Relaxed structures: Sr2LaRh4Sb3

One point defect at a time was put into Sr2LaRh4Sb3: Sr vacancy; Sb vacancy (4-fold site). The perfect cell has 30 atoms. Its lattice was held, and the atoms relaxed.

Sr2LaRh4Sb3 (P-4m2), relaxed in r2SCAN:
{"group": "P-4m2", "cell": {"a": 4.601, "c": 10.994}, "sites": [["La", "1a", 0, 0, 0], ["Rh", "1c", 0.5, 0.5, 0.5], ["Rh", "1d", 0, 0, 0.5], ["Rh", "2g", 0, 0.5, 0.1422], ["Sb", "1b", 0.5, 0.5, 0], ["Sb", "2g", 0, 0.5, 0.3778], ["Sr", "2g", 0, 0.5, 0.7278]]}

Sr2LaRh4Sb3 (P-4m2), relaxed in PBEsol:
{"group": "P-4m2", "cell": {"a": 4.551, "c": 10.934}, "sites": [["La", "1a", 0, 0, 0], ["Rh", "1c", 0.5, 0.5, 0.5], ["Rh", "1d", 0, 0, 0.5], ["Rh", "2g", 0, 0.5, 0.1416], ["Sb", "1b", 0.5, 0.5, 0], ["Sb", "2g", 0, 0.5, 0.3768], ["Sr", "2g", 0, 0.5, 0.7288]]}

A neutral Sr vacancy in Sr2LaRh4Sb3 (P-4m2), 30-atom cell, relaxed in r2SCAN:
29
Lattice="-4.6008 -4.6008 0 -9.2015 4.6008 0 0 0 -10.994" pbc="T T T"
Sb -6.901 -2.3 -10.971
La -9.077 0.243 -10.539
La -9.326 4.358 -10.539
Rh -11.502 0 -9.453
Rh -6.743 0.015 -9.452
Rh -2.459 -0.015 -9.452
Sr -4.622 -2.185 -8.059
Sr -4.579 2.185 -8.059
Sb -11.502 0 -6.886
Sb -6.958 0.043 -6.846
Sb -2.243 -0.043 -6.846
Rh -6.901 -2.3 -5.544
Rh -13.772 0.028 -5.517
Rh -9.232 -0.028 -5.517
Rh -4.601 0 -5.536
Rh -11.492 2.265 -5.513
Rh -6.911 2.336 -5.513
Sb -4.578 -2.269 -4.184
Sb -9.201 2.3 -4.175
Sb -4.623 2.269 -4.184
Sr -7.026 0.004 -3.004
Sr -2.176 -0.004 -3.004
Sr -11.502 0 -2.863
Rh -4.694 -2.383 -1.59
Rh -9.108 -2.218 -1.59
Rh -9.201 2.3 -1.494
La -4.601 0 -0.347
Sb -2.448 -2.416 -0.108
Sb -6.753 2.416 -0.108

A neutral Sr vacancy in Sr2LaRh4Sb3 (P-4m2), 30-atom cell, relaxed in PBEsol:
29
Lattice="-4.5515 -4.5515 0 -9.1026 4.5511 0 0 0 -10.9341" pbc="T T T"
Sb -6.827 -2.276 -10.89
La -8.98 0.227 -10.511
La -9.225 4.324 -10.511
Rh -11.378 0 -9.413
Rh -6.652 0.027 -9.412
Rh -2.451 -0.028 -9.412
Sr -4.576 -2.165 -8.02
Sr -4.527 2.164 -8.02
Sb -11.378 0 -6.863
Sb -2.218 -0.05 -6.826
Sb -6.885 0.05 -6.826
Rh -6.827 -2.276 -5.519
Rh -13.624 0.024 -5.481
Rh -9.133 -0.025 -5.481
Rh -4.551 0 -5.503
Rh -11.371 2.239 -5.473
Rh -6.834 2.312 -5.473
Sb -4.536 -2.246 -4.143
Sb -4.566 2.246 -4.143
Sb -9.103 2.275 -4.134
Sr -6.945 0.006 -2.985
Sr -2.158 -0.006 -2.985
Sr -11.378 0 -2.842
Rh -4.653 -2.378 -1.567
Rh -9.002 -2.174 -1.567
Rh -9.103 2.275 -1.487
La -4.551 0 -0.356
Sb -2.419 -2.385 -0.1
Sb -6.684 2.385 -0.1

A neutral Sb vacancy (4-fold site) in Sr2LaRh4Sb3 (P-4m2), 30-atom cell, relaxed in r2SCAN:
{"group": "C222", "cell": {"a": 6.506, "b": 19.519, "c": 10.994}, "sites": [["La", "2b", 0, 0.5, 0], ["La", "4g", 0, 0.1494, 0], ["Rh", "2c", 0, 0.5, 0.5], ["Rh", "2d", 0, 0, 0.5], ["Rh", "4h", 0, 0.1757, 0.5], ["Rh", "4h", 0, 0.3354, 0.5], ["Rh", "4k", 0.25, 0.25, 0.8641], ["Rh", "8l", 0.2116, 0.4069, 0.1514], ["Sb", "4g", 0, 0.3272, 0], ["Sb", "4k", 0.25, 0.25, 0.628], ["Sb", "8l", 0.2363, 0.0852, 0.3847], ["Sr", "4k", 0.25, 0.25, 0.2658], ["Sr", "8l", 0.2381, 0.4169, 0.7187]]}

A neutral Sb vacancy (4-fold site) in Sr2LaRh4Sb3 (P-4m2), 30-atom cell, relaxed in PBEsol:
{"group": "C222", "cell": {"a": 6.437, "b": 19.309, "c": 10.934}, "sites": [["La", "2b", 0, 0.5, 0], ["La", "4g", 0, 0.1482, 0], ["Rh", "2c", 0, 0.5, 0.5], ["Rh", "2d", 0, 0, 0.5], ["Rh", "4h", 0, 0.1749, 0.5], ["Rh", "4h", 0, 0.3342, 0.5], ["Rh", "4k", 0.25, 0.25, 0.865], ["Rh", "8l", 0.2127, 0.4078, 0.1504], ["Sb", "4g", 0, 0.3269, 0], ["Sb", "4k", 0.25, 0.25, 0.6293], ["Sb", "8l", 0.2382, 0.0854, 0.3837], ["Sr", "4k", 0.25, 0.25, 0.2635], ["Sr", "8l", 0.2389, 0.417, 0.7197]]}
